Relaxed structures: BeTi

One point defect at a time was put into BeTi: Be vacancy; Ti-on-Be antisite; Ti vacancy. The perfect cell has 64 atoms. Its lattice was held, and the atoms relaxed.

BeTi (Pm-3m), relaxed in r2SCAN (our DFT code):
{"group": "Pm-3m", "cell": {"a": 2.927}, "sites": [["Be", "1b", 0.5, 0.5, 0.5], ["Ti", "1a", 0, 0, 0]]}

BeTi (Pm-3m), relaxed in BEEF-vdW (VASP):
{"group": "Pm-3m", "cell": {"a": 2.929}, "sites": [["Be", "1b", 0.5, 0.5, 0.5], ["Ti", "1a", 0, 0, 0]]}

BeTi (Pm-3m), relaxed in r2SCAN+D3(BJ)-ATM (our DFT code):
{"group": "Pm-3m", "cell": {"a": 2.913}, "sites": [["Be", "1b", 0.5, 0.5, 0.5], ["Ti", "1a", 0, 0, 0]]}

A neutral Be vacancy in BeTi (Pm-3m), 64-atom cell, relaxed in r2SCAN (our DFT code):
{"group": "Im-3m", "cell": {"a": 11.709}, "sites": [["Be", "6b", 0, 0, 0.5], ["Be", "8c", 0.25, 0.25, 0.25], ["Be", "12d", 0, 0.25, 0.5], ["Be", "12e", 0, 0, 0.2526], ["Be", "24h", 0, 0.2488, 0.2488], ["Ti", "16f", 0.1209, 0.1209, 0.1209], ["Ti", "48k", 0.1251, 0.3747, 0.3747]]}

A neutral Be vacancy in BeTi (Pm-3m), 64-atom cell, relaxed in PBEsol (our DFT code):
{"group": "Im-3m", "cell": {"a": 11.623}, "sites": [["Be", "6b", 0, 0, 0.5], ["Be", "8c", 0.25, 0.25, 0.25], ["Be", "12d", 0, 0.25, 0.5], ["Be", "12e", 0, 0, 0.253], ["Be", "24h", 0, 0.2487, 0.2487], ["Ti", "16f", 0.1206, 0.1206, 0.1206], ["Ti", "48k", 0.1251, 0.3747, 0.3747]]}

A neutral Be vacancy in BeTi (Pm-3m), 64-atom cell, relaxed in BEEF-vdW (VASP):
{"group": "Im-3m", "cell": {"a": 11.715}, "sites": [["Be", "6b", 0, 0, 0.5], ["Be", "8c", 0.25, 0.25, 0.25], ["Be", "12d", 0, 0.25, 0.5], ["Be", "12e", 0, 0, 0.2529], ["Be", "24h", 0, 0.2488, 0.2488], ["Ti", "16f", 0.1208, 0.1208, 0.1208], ["Ti", "48k", 0.1251, 0.3747, 0.3747]]}

A neutral Be vacancy in BeTi (Pm-3m), 64-atom cell, relaxed in r2SCAN+D3(BJ)-ATM (our DFT code):
{"group": "Im-3m", "cell": {"a": 11.654}, "sites": [["Be", "6b", 0, 0, 0.5], ["Be", "8c", 0.25, 0.25, 0.25], ["Be", "12d", 0, 0.25, 0.5], ["Be", "12e", 0, 0, 0.2527], ["Be", "24h", 0, 0.2488, 0.2488], ["Ti", "16f", 0.1208, 0.1208, 0.1208], ["Ti", "48k", 0.1251, 0.3747, 0.3747]]}

A neutral Ti-on-Be antisite in BeTi (Pm-3m), 64-atom cell, spin-polarized, relaxed in r2SCAN (our DFT code):
{"group": "Im-3m", "cell": {"a": 11.709}, "sites": [["Be", "6b", 0, 0, 0.5], ["Be", "8c", 0.25, 0.25, 0.25], ["Be", "12d", 0, 0.25, 0.5], ["Be", "12e", 0, 0, 0.2448], ["Be", "24h", 0, 0.2514, 0.2514], ["Ti", "2a", 0, 0, 0], ["Ti", "16f", 0.1289, 0.1289, 0.1289], ["Ti", "48k", 0.1245, 0.1245, 0.3755]]}

A neutral Ti-on-Be antisite in BeTi (Pm-3m), 64-atom cell, spin-polarized, relaxed in PBEsol (our DFT code) (doubtful):
{"group": "Im-3m", "cell": {"a": 11.623}, "sites": [["Be", "6b", 0, 0, 0.5], ["Be", "8c", 0.25, 0.25, 0.25], ["Be", "12d", 0, 0.25, 0.5], ["Be", "12e", 0, 0, 0.2454], ["Be", "24h", 0, 0.2515, 0.2515], ["Ti", "2a", 0, 0, 0], ["Ti", "16f", 0.1278, 0.1278, 0.1278], ["Ti", "48k", 0.1245, 0.1245, 0.3751]]}

A neutral Ti-on-Be antisite in BeTi (Pm-3m), 64-atom cell, spin-polarized, relaxed in BEEF-vdW (VASP) (doubtful):
{"group": "Im-3m", "cell": {"a": 11.715}, "sites": [["Be", "6b", 0, 0, 0.5], ["Be", "8c", 0.25, 0.25, 0.25], ["Be", "12d", 0, 0.25, 0.5], ["Be", "12e", 0, 0, 0.2451], ["Be", "24h", 0, 0.2515, 0.2515], ["Ti", "2a", 0, 0, 0], ["Ti", "16f", 0.1282, 0.1282, 0.1282], ["Ti", "48k", 0.1245, 0.1245, 0.3752]]}

A neutral Ti-on-Be antisite in BeTi (Pm-3m), 64-atom cell, spin-polarized, relaxed in r2SCAN+D3(BJ)-ATM (our DFT code):
{"group": "Im-3m", "cell": {"a": 11.654}, "sites": [["Be", "6b", 0, 0, 0.5], ["Be", "8c", 0.25, 0.25, 0.25], ["Be", "12d", 0, 0.25, 0.5], ["Be", "12e", 0, 0, 0.2449], ["Be", "24h", 0, 0.2514, 0.2514], ["Ti", "2a", 0, 0, 0], ["Ti", "16f", 0.1289, 0.1289, 0.1289], ["Ti", "48k", 0.1245, 0.1245, 0.3755]]}

A neutral Ti vacancy in BeTi (Pm-3m), 64-atom cell, relaxed in r2SCAN (our DFT code):
{"group": "Im-3m", "cell": {"a": 11.709}, "sites": [["Be", "16f", 0.1023, 0.1023, 0.1023], ["Be", "48k", 0.1189, 0.3685, 0.3685], ["Ti", "6b", 0, 0, 0.5], ["Ti", "8c", 0.25, 0.25, 0.25], ["Ti", "12d", 0, 0.25, 0.5], ["Ti", "12e", 0, 0, 0.2648], ["Ti", "24h", 0, 0.2401, 0.2401]]}

A neutral Ti vacancy in BeTi (Pm-3m), 64-atom cell, relaxed in PBEsol (our DFT code):
{"group": "Im-3m", "cell": {"a": 11.623}, "sites": [["Be", "16f", 0.1015, 0.1015, 0.1015], ["Be", "48k", 0.1186, 0.3684, 0.3684], ["Ti", "6b", 0, 0, 0.5], ["Ti", "8c", 0.25, 0.25, 0.25], ["Ti", "12d", 0, 0.25, 0.5], ["Ti", "12e", 0, 0, 0.2654], ["Ti", "24h", 0, 0.2398, 0.2398]]}

A neutral Ti vacancy in BeTi (Pm-3m), 64-atom cell, relaxed in BEEF-vdW (VASP):
{"group": "Im-3m", "cell": {"a": 11.715}, "sites": [["Be", "16f", 0.1007, 0.1007, 0.1007], ["Be", "48k", 0.1185, 0.3684, 0.3684], ["Ti", "6b", 0, 0, 0.5], ["Ti", "8c", 0.25, 0.25, 0.25], ["Ti", "12d", 0, 0.25, 0.5], ["Ti", "12e", 0, 0, 0.2652], ["Ti", "24h", 0, 0.2397, 0.2397]]}

A neutral Ti vacancy in BeTi (Pm-3m), 64-atom cell, relaxed in r2SCAN+D3(BJ)-ATM (our DFT code):
{"group": "Im-3m", "cell": {"a": 11.654}, "sites": [["Be", "16f", 0.102, 0.102, 0.102], ["Be", "48k", 0.1188, 0.3685, 0.3685], ["Ti", "6b", 0, 0, 0.5], ["Ti", "8c", 0.25, 0.25, 0.25], ["Ti", "12d", 0, 0.25, 0.5], ["Ti", "12e", 0, 0, 0.265], ["Ti", "24h", 0, 0.24, 0.24]]}
